Relaxed structures from a DFT study of interstitial Cr in Si (Fd-3m)

They can include metastable forms, forms that only their symmetry keeps from distorting, and reference structures, such as a clean host or a free molecule. Many lattices were held, and may come from another functional.

A supercell with the defect (1 Cr and 64 Si atoms, charge +1, net moment 5 μB), relaxed in r2SCAN:
65
Lattice="0 0 10.8796 0 -10.8796 0 10.8796 0 0" pbc="T T T"
Si 0.745 -10.265 0.743
Si 6.12 -10.207 0.686
Si 3.401 -7.474 0.686
Si 8.776 -7.417 0.743
Si 0.687 -4.761 0.686
Si 6.109 -4.75 0.672
Si 3.412 -2.052 0.672
Si 8.834 -2.042 0.686
Si 4.759 -8.839 2.038
Si 2.042 -6.116 2.044
Si 4.759 -3.399 2.045
Si 10.199 -3.399 2.038
Si 7.476 -0.683 2.044
Si 10.199 -8.839 2.061
Si 7.433 -6.073 2.087
Si 2.085 -0.726 2.088
Si 3.412 -10.193 3.411
Si 8.834 -10.207 3.4
Si 0.687 -7.474 3.4
Si 6.109 -7.488 3.411
Si 3.401 -4.76 3.4
Si 8.848 -4.75 3.411
Si 0.673 -2.052 3.411
Si 6.12 -2.042 3.4
Si 2.036 -8.839 4.761
Si 7.481 -8.839 4.761
Si 4.759 -6.115 4.761
Si 10.199 -6.122 4.761
Si 2.043 -3.399 4.761
Si 7.474 -3.399 4.761
Si 4.759 -0.684 4.761
Si 10.198 -0.677 4.761
Si 0.687 -10.207 6.119
Si 6.109 -10.193 6.108
Si 3.412 -7.488 6.108
Si 8.834 -7.474 6.119
Si 6.12 -4.76 6.118
Si 0.673 -4.75 6.108
Si 8.848 -2.052 6.108
Si 3.401 -2.042 6.118
Si 2.085 -6.073 7.435
Si 7.432 -0.726 7.435
Si 4.759 -8.839 7.484
Si 10.199 -8.839 7.461
Si 7.476 -6.116 7.478
Si 4.759 -3.399 7.477
Si 10.199 -3.399 7.483
Si 2.042 -0.682 7.478
Si 8.776 -10.265 8.775
Si 3.401 -10.207 8.833
Si 6.12 -7.474 8.833
Si 0.745 -7.417 8.775
Si 8.834 -4.761 8.833
Si 3.412 -4.75 8.847
Si 6.109 -2.052 8.847
Si 0.687 -2.042 8.833
Si 2.059 -8.839 10.201
Si 7.458 -8.839 10.201
Cr 10.2 -8.84 10.2
Si 4.759 -6.122 10.201
Si 10.198 -6.099 10.201
Si 2.036 -3.399 10.201
Si 7.481 -3.399 10.201
Si 4.759 -0.677 10.201
Si 10.199 -0.7 10.201

A supercell with the defect (1 Cr and 216 Si atoms, charge +1, net moment 5 μB), relaxed in r2SCAN:
217
Lattice="0 0 16.3194 0 -16.3194 0 16.3194 0 0" pbc="T T T"
Si 0.746 -15.705 0.744
Si 6.123 -15.64 0.68
Si 11.555 -15.647 0.687
Si 3.404 -12.912 0.687
Si 8.837 -12.919 0.681
Si 14.213 -12.853 0.746
Si 0.687 -10.196 0.688
Si 6.121 -10.198 0.681
Si 11.542 -10.183 0.673
Si 3.402 -7.479 0.681
Si 8.836 -7.476 0.679
Si 14.279 -7.477 0.681
Si 0.681 -4.763 0.68
Si 6.123 -4.764 0.679
Si 11.558 -4.761 0.681
Si 3.417 -2.057 0.672
Si 8.839 -2.042 0.681
Si 14.272 -2.044 0.687
Si 4.764 -14.28 2.04
Si 10.194 -14.278 2.041
Si 2.044 -11.555 2.045
Si 7.479 -11.558 2.042
Si 4.761 -8.838 2.041
Si 10.19 -8.83 2.045
Si 15.638 -8.834 2.041
Si 2.041 -6.12 2.041
Si 7.479 -6.119 2.042
Si 12.918 -6.119 2.042
Si 4.768 -3.408 2.045
Si 10.198 -3.401 2.041
Si 15.64 -3.405 2.04
Si 7.48 -0.681 2.041
Si 12.915 -0.684 2.045
Si 15.639 -14.279 2.063
Si 12.867 -11.507 2.092
Si 2.09 -0.731 2.09
Si 3.416 -15.632 3.416
Si 8.838 -15.641 3.401
Si 14.272 -15.647 3.404
Si 0.687 -12.912 3.404
Si 6.121 -12.918 3.401
Si 11.542 -12.927 3.417
Si 3.404 -10.196 3.404
Si 8.836 -10.198 3.402
Si 14.287 -10.183 3.417
Si 0.682 -7.479 3.401
Si 6.12 -7.48 3.401
Si 11.558 -7.477 3.401
Si 3.401 -4.763 3.401
Si 8.839 -4.76 3.4
Si 14.278 -4.761 3.401
Si 0.673 -2.056 3.416
Si 6.123 -2.042 3.401
Si 11.556 -2.044 3.403
Si 2.039 -14.28 4.765
Si 7.479 -14.279 4.761
Si 12.919 -14.279 4.766
Si 4.761 -11.559 4.761
Si 10.19 -11.555 4.769
Si 15.638 -11.559 4.766
Si 2.04 -8.838 4.761
Si 7.478 -8.838 4.762
Si 12.914 -8.83 4.769
Si 4.761 -6.121 4.761
Si 10.198 -6.118 4.762
Si 15.639 -6.119 4.761
Si 2.044 -3.408 4.768
Si 7.48 -3.401 4.761
Si 12.919 -3.401 4.761
Si 4.768 -0.684 4.768
Si 10.198 -0.68 4.761
Si 15.64 -0.68 4.765
Si 0.681 -15.64 6.122
Si 6.123 -15.639 6.123
Si 11.558 -15.641 6.121
Si 3.402 -12.918 6.121
Si 8.836 -12.92 6.123
Si 14.279 -12.919 6.123
Si 0.682 -10.198 6.121
Si 6.12 -10.199 6.12
Si 11.558 -10.198 6.123
Si 3.401 -7.48 6.12
Si 8.839 -7.479 6.12
Si 14.28 -7.476 6.123
Si 0.68 -4.764 6.123
Si 6.12 -4.761 6.12
Si 11.559 -4.76 6.12
Si 3.402 -2.042 6.122
Si 8.839 -2.041 6.12
Si 14.278 -2.042 6.121
Si 4.76 -14.279 7.48
Si 10.199 -14.279 7.48
Si 15.639 -14.279 7.48
Si 2.041 -11.558 7.48
Si 7.479 -11.558 7.48
Si 12.918 -11.558 7.481
Si 4.761 -8.838 7.479
Si 10.198 -8.838 7.481
Si 15.639 -8.839 7.48
Si 2.041 -6.12 7.48
Si 7.479 -6.12 7.48
Si 12.917 -6.119 7.48
Si 4.761 -3.401 7.481
Si 10.198 -3.401 7.479
Si 15.639 -3.4 7.48
Si 2.041 -0.681 7.48
Si 7.48 -0.681 7.48
Si 12.918 -0.681 7.48
Si 3.402 -15.642 8.838
Si 8.837 -15.639 8.836
Si 14.279 -15.64 8.837
Si 0.681 -12.919 8.837
Si 6.123 -12.921 8.836
Si 11.558 -12.918 8.839
Si 3.401 -10.199 8.837
Si 8.839 -10.199 8.839
Si 14.278 -10.198 8.839
Si 0.68 -7.477 8.836
Si 6.12 -7.48 8.839
Si 11.559 -7.48 8.839
Si 3.401 -4.761 8.839
Si 8.84 -4.761 8.839
Si 14.28 -4.764 8.836
Si 0.682 -2.042 8.838
Si 6.121 -2.041 8.839
Si 11.558 -2.042 8.837
Si 2.04 -14.279 10.194
Si 7.48 -14.279 10.199
Si 12.919 -14.28 10.195
Si 4.768 -11.555 10.192
Si 10.198 -11.559 10.199
Si 15.64 -11.559 10.195
Si 2.044 -8.831 10.192
Si 7.48 -8.838 10.199
Si 12.919 -8.838 10.199
Si 4.761 -6.119 10.199
Si 10.198 -6.121 10.199
Si 15.639 -6.12 10.199
Si 2.04 -3.401 10.198
Si 7.479 -3.401 10.199
Si 12.915 -3.408 10.192
Si 4.761 -0.681 10.198
Si 10.191 -0.684 10.192
Si 15.639 -0.68 10.194
Si 11.543 -15.633 11.543
Si 3.417 -12.928 11.543
Si 0.673 -10.184 11.543
Si 14.288 -2.057 11.543
Si 0.688 -15.648 11.555
Si 6.122 -15.642 11.557
Si 8.839 -12.918 11.558
Si 14.272 -12.912 11.556
Si 6.123 -10.199 11.558
Si 11.556 -10.196 11.556
Si 3.402 -7.478 11.558
Si 8.839 -7.48 11.559
Si 14.278 -7.479 11.558
Si 0.682 -4.762 11.557
Si 6.121 -4.761 11.558
Si 11.558 -4.763 11.558
Si 3.405 -2.045 11.555
Si 8.837 -2.042 11.558
Si 4.765 -14.279 12.919
Si 10.194 -14.28 12.92
Si 15.639 -14.28 12.896
Si 7.48 -11.558 12.919
Si 12.915 -11.555 12.916
Si 2.09 -11.51 12.869
Si 4.768 -8.831 12.916
Si 10.198 -8.838 12.92
Si 15.64 -8.835 12.92
Si 2.041 -6.12 12.919
Si 7.48 -6.12 12.918
Si 12.918 -6.12 12.919
Si 4.761 -3.401 12.919
Si 10.191 -3.408 12.916
Si 15.639 -3.405 12.919
Si 2.045 -0.685 12.915
Si 7.479 -0.681 12.919
Si 12.87 -0.731 12.869
Si 14.215 -15.705 14.214
Si 0.746 -12.855 14.214
Si 3.404 -15.648 14.271
Si 8.837 -15.64 14.279
Si 6.123 -12.919 14.279
Si 11.555 -12.912 14.272
Si 3.416 -10.184 14.287
Si 8.838 -10.198 14.278
Si 14.272 -10.196 14.272
Si 0.681 -7.477 14.279
Si 6.123 -7.477 14.28
Si 11.558 -7.479 14.278
Si 3.402 -4.762 14.277
Si 8.837 -4.764 14.28
Si 14.279 -4.763 14.279
Si 11.544 -2.056 14.287
Si 0.688 -2.045 14.271
Si 6.122 -2.042 14.277
Si 2.063 -14.28 15.639
Si 7.479 -14.279 15.64
Si 12.897 -14.279 15.64
Cr 15.639 -14.28 15.639
Si 4.764 -11.559 15.639
Si 10.194 -11.559 15.641
Si 15.639 -11.537 15.64
Si 2.039 -8.835 15.639
Si 7.479 -8.839 15.64
Si 12.919 -8.834 15.641
Si 4.76 -6.12 15.64
Si 10.199 -6.12 15.64
Si 15.639 -6.12 15.64
Si 2.04 -3.405 15.64
Si 7.48 -3.4 15.64
Si 12.919 -3.405 15.639
Si 4.765 -0.68 15.64
Si 10.194 -0.68 15.639
Si 15.639 -0.703 15.639

A supercell with the defect (1 Cr and 64 Si atoms, charge +1, net moment 5 μB), relaxed in HSE06 with r2SCAN's correction to the forces for the k-mesh:
65
Lattice="0 0 10.8634 0 -10.8634 0 10.8634 0 0" pbc="T T T"
Si 0.747 -10.253 0.745
Si 6.11 -10.193 0.685
Si 3.398 -7.463 0.685
Si 8.757 -7.4 0.748
Si 0.687 -4.752 0.685
Si 6.099 -4.742 0.671
Si 3.407 -2.05 0.671
Si 8.82 -2.041 0.685
Si 4.752 -8.826 2.036
Si 2.039 -6.108 2.041
Si 4.751 -3.394 2.042
Si 10.183 -3.395 2.036
Si 7.465 -0.681 2.041
Si 10.182 -8.825 2.063
Si 7.417 -6.059 2.089
Si 2.084 -0.727 2.088
Si 3.408 -10.178 3.406
Si 8.82 -10.193 3.396
Si 0.687 -7.463 3.396
Si 6.099 -7.478 3.406
Si 3.396 -4.754 3.395
Si 8.835 -4.742 3.407
Si 0.672 -2.05 3.406
Si 6.111 -2.039 3.395
Si 2.033 -8.826 4.754
Si 7.47 -8.826 4.754
Si 4.751 -6.106 4.754
Si 10.183 -6.113 4.754
Si 2.04 -3.394 4.754
Si 7.463 -3.394 4.754
Si 4.752 -0.683 4.754
Si 10.183 -0.676 4.754
Si 0.687 -10.194 6.107
Si 6.099 -10.178 6.098
Si 3.407 -7.478 6.099
Si 8.82 -7.463 6.107
Si 6.111 -4.754 6.109
Si 0.672 -4.742 6.098
Si 3.397 -2.039 6.109
Si 8.835 -2.05 6.099
Si 10.184 -8.827 7.444
Si 2.084 -6.06 7.421
Si 7.418 -0.727 7.421
Si 4.751 -8.826 7.472
Si 7.465 -6.108 7.467
Si 4.752 -3.394 7.466
Si 10.183 -3.394 7.472
Si 2.039 -0.681 7.467
Si 8.761 -10.253 8.759
Si 3.398 -10.194 8.818
Si 6.11 -7.463 8.819
Si 0.747 -7.403 8.759
Si 8.82 -4.753 8.818
Si 3.408 -4.742 8.834
Si 6.099 -2.05 8.834
Si 0.688 -2.041 8.818
Si 2.062 -8.827 10.185
Si 7.442 -8.825 10.187
Cr 10.182 -8.824 10.187
Si 4.752 -6.112 10.186
Si 10.182 -6.085 10.187
Si 2.033 -3.394 10.186
Si 7.47 -3.395 10.186
Si 4.751 -0.676 10.186
Si 10.184 -0.705 10.185

A supercell with the defect (1 Cr and 64 Si atoms, charge +1, net moment 5 μB), relaxed in PBEsol with r2SCAN's correction to the forces for the k-mesh:
65
Lattice="0 0 10.8716 0 -10.8716 0 10.8716 0 0" pbc="T T T"
Si 0.742 -10.255 0.741
Si 6.122 -10.197 0.683
Si 3.392 -7.471 0.683
Si 8.772 -7.413 0.741
Si 0.684 -4.763 0.683
Si 6.105 -4.746 0.668
Si 3.41 -2.051 0.668
Si 8.83 -2.034 0.683
Si 4.755 -8.832 2.033
Si 10.191 -8.832 2.045
Si 2.041 -6.111 2.043
Si 4.755 -3.396 2.044
Si 10.191 -3.396 2.033
Si 7.47 -0.682 2.043
Si 7.426 -6.067 2.087
Si 2.085 -0.726 2.087
Si 3.41 -10.183 3.408
Si 8.83 -10.197 3.391
Si 0.684 -7.471 3.391
Si 6.105 -7.485 3.408
Si 3.399 -4.756 3.397
Si 8.844 -4.746 3.408
Si 0.67 -2.051 3.408
Si 6.115 -2.04 3.397
Si 2.031 -8.832 4.757
Si 7.48 -8.832 4.757
Si 4.755 -6.11 4.757
Si 10.191 -6.121 4.757
Si 2.042 -3.396 4.757
Si 7.469 -3.396 4.757
Si 4.755 -0.683 4.757
Si 10.191 -0.672 4.757
Si 0.684 -10.197 6.12
Si 6.105 -10.183 6.103
Si 3.41 -7.485 6.103
Si 8.83 -7.471 6.12
Si 6.115 -4.756 6.114
Si 0.67 -4.746 6.103
Si 8.844 -2.051 6.103
Si 3.399 -2.04 6.114
Si 2.085 -6.067 7.428
Si 7.426 -0.726 7.428
Si 4.755 -8.832 7.482
Si 10.191 -8.832 7.469
Si 7.47 -6.111 7.472
Si 4.755 -3.396 7.47
Si 10.191 -3.396 7.482
Si 2.041 -0.682 7.472
Si 8.772 -10.255 8.77
Si 3.392 -10.197 8.828
Si 6.122 -7.471 8.828
Si 0.742 -7.413 8.77
Si 8.83 -4.763 8.828
Si 3.41 -4.746 8.842
Si 6.105 -2.051 8.842
Si 0.684 -2.034 8.828
Si 2.043 -8.832 10.193
Si 7.468 -8.832 10.193
Cr 10.192 -8.833 10.192
Si 4.755 -6.121 10.193
Si 10.191 -6.109 10.193
Si 2.031 -3.396 10.193
Si 7.48 -3.396 10.193
Si 4.755 -0.672 10.193
Si 10.191 -0.684 10.193
